Relaxed structures: CaMnF6

Films of CaMnF6 with (001) faces were cut to different thicknesses. Each has the bulk's composition, and bare surfaces. The in-plane lattice was held at the bulk's, and all atoms relaxed.

CaMnF6 (Fm-3m), spin-polarized, relaxed in HSE06 (VASP):
{"group": "Fm-3m", "cell": {"a": 8.124}, "sites": [["Ca", "4a", 0, 0, 0], ["F", "24e", 0, 0, 0.2781], ["Mn", "4b", 0, 0, 0.5]]}

The (001) surface of CaMnF6 (Fm-3m), 4.0 Å film, spin-polarized, relaxed in HSE06 (VASP):
8
Lattice="5.7421 0 0 0 5.7421 0 0 0 16.6139" pbc="T T F"
F 0 0 6.546
Mn 0 0 8.307
F 1.305 1.305 8.307
F 4.438 1.305 8.307
Ca 2.871 2.871 8.307
F 1.305 4.438 8.307
F 4.438 4.438 8.307
F 0 0 10.068

The (001) surface of CaMnF6 (Fm-3m), 4.0 Å film, spin-polarized, relaxed in PBEsol (GPAW):
8
Lattice="5.7245 0 0 0 5.7245 0 0 0 16.6139" pbc="T T F"
F 0 0 6.539
Mn 0 0 8.307
F 1.313 1.313 8.307
F 4.411 1.313 8.307
Ca 2.862 2.862 8.307
F 1.313 4.411 8.307
F 4.411 4.411 8.307
F 0 0 10.075

The (001) surface of CaMnF6 (Fm-3m), 4.0 Å film, spin-polarized, relaxed in r2SCAN (VASP):
8
Lattice="5.7305 0 0 0 5.7305 0 0 0 16.6139" pbc="T T F"
F 0 0 6.539
Mn 0 0 8.307
F 1.306 1.306 8.307
F 4.425 1.306 8.307
Ca 2.865 2.865 8.307
F 1.306 4.425 8.307
F 4.425 4.425 8.307
F 0 0 10.075

The (001) surface of CaMnF6 (Fm-3m), 8.1 Å film, spin-polarized, relaxed in HSE06 (VASP):
16
Lattice="5.7421 0 0 0 5.7421 0 0 0 20.6564" pbc="T T F"
F 0 0 6.415
Mn 0 0 8.143
F 1.288 1.288 8.186
F 4.454 1.288 8.186
F 1.288 4.454 8.186
F 4.454 4.454 8.186
Ca 2.871 2.871 8.472
F 0 0 10.004
F 2.871 2.871 10.653
Ca 0 0 12.184
F 1.583 1.583 12.47
F 4.159 1.583 12.47
Mn 2.871 2.871 12.513
F 1.583 4.159 12.47
F 4.159 4.159 12.47
F 2.871 2.871 14.242

The (001) surface of CaMnF6 (Fm-3m), 8.1 Å film, spin-polarized, relaxed in PBEsol (GPAW):
16
Lattice="5.7245 0 0 0 5.7245 0 0 0 20.6564" pbc="T T F"
F 0 0 6.409
Mn 0 0 8.143
F 1.296 1.296 8.189
F 4.428 1.296 8.189
F 1.296 4.428 8.189
F 4.428 4.428 8.189
Ca 2.862 2.862 8.49
F 0 0 10.012
F 2.862 2.862 10.645
Ca 0 0 12.166
F 1.566 1.566 12.468
F 4.159 1.566 12.468
Mn 2.862 2.862 12.513
F 1.566 4.159 12.468
F 4.159 4.159 12.468
F 2.862 2.862 14.248

The (001) surface of CaMnF6 (Fm-3m), 8.1 Å film, spin-polarized, relaxed in r2SCAN (VASP):
16
Lattice="5.7305 0 0 0 5.7305 0 0 0 20.6564" pbc="T T F"
F 0 0 6.417
Mn 0 0 8.155
F 1.291 1.291 8.198
F 4.44 1.291 8.198
F 1.291 4.44 8.198
F 4.44 4.44 8.198
Ca 2.865 2.865 8.465
F 0 0 10.013
F 2.865 2.865 10.643
Ca 0 0 12.192
F 1.574 1.574 12.459
F 4.156 1.574 12.459
Mn 2.865 2.865 12.501
F 1.574 4.156 12.459
F 4.156 4.156 12.459
F 2.865 2.865 14.239

The (001) surface of CaMnF6 (Fm-3m), 12.1 Å film, spin-polarized, relaxed in HSE06 (VASP):
24
Lattice="5.7421 0 0 0 5.7421 0 0 0 24.6988" pbc="T T F"
F 0 0 6.476
Mn 0 0 8.215
F 1.289 1.289 8.231
F 4.453 1.289 8.231
F 1.289 4.453 8.231
F 4.453 4.453 8.231
Ca 2.871 2.871 8.364
F 0 0 10.063
F 2.871 2.871 10.55
Ca 0 0 12.349
F 1.599 1.599 12.349
F 4.143 1.599 12.349
Mn 2.871 2.871 12.349
F 1.599 4.143 12.349
F 4.143 4.143 12.349
F 2.871 2.871 14.149
F 0 0 14.636
Ca 2.871 2.871 16.335
Mn 0 0 16.484
F 1.289 1.289 16.468
F 4.453 1.289 16.468
F 1.289 4.453 16.468
F 4.453 4.453 16.468
F 0 0 18.223

The (001) surface of CaMnF6 (Fm-3m), 12.1 Å film, spin-polarized, relaxed in PBEsol (GPAW):
24
Lattice="5.7245 0 0 0 5.7245 0 0 0 24.6988" pbc="T T F"
F 0 0 6.493
Mn 0 0 8.239
F 1.296 1.296 8.256
F 4.428 1.296 8.256
F 1.296 4.428 8.256
F 4.428 4.428 8.256
Ca 2.862 2.862 8.383
F 0 0 10.093
F 2.862 2.862 10.542
Ca 0 0 12.349
F 1.584 1.584 12.349
F 4.141 1.584 12.349
Mn 2.862 2.862 12.349
F 1.584 4.141 12.349
F 4.141 4.141 12.349
F 2.862 2.862 14.157
F 0 0 14.605
Ca 2.862 2.862 16.316
F 1.296 1.296 16.443
F 4.428 1.296 16.443
F 1.296 4.428 16.443
F 4.428 4.428 16.443
Mn 0 0 16.46
F 0 0 18.205

The (001) surface of CaMnF6 (Fm-3m), 12.1 Å film, spin-polarized, relaxed in r2SCAN (VASP):
24
Lattice="5.7305 0 0 0 5.7305 0 0 0 24.6988" pbc="T T F"
F 0 0 6.486
Mn 0 0 8.233
F 1.291 1.291 8.25
F 4.44 1.291 8.25
F 1.291 4.44 8.25
F 4.44 4.44 8.25
Ca 2.865 2.865 8.363
F 0 0 10.079
F 2.865 2.865 10.545
Ca 0 0 12.349
F 1.59 1.59 12.349
F 4.14 1.59 12.349
Mn 2.865 2.865 12.349
F 1.59 4.14 12.349
F 4.14 4.14 12.349
F 2.865 2.865 14.153
F 0 0 14.619
Ca 2.865 2.865 16.336
F 1.291 1.291 16.449
F 4.44 1.291 16.449
F 1.291 4.44 16.449
F 4.44 4.44 16.449
Mn 0 0 16.466
F 0 0 18.213
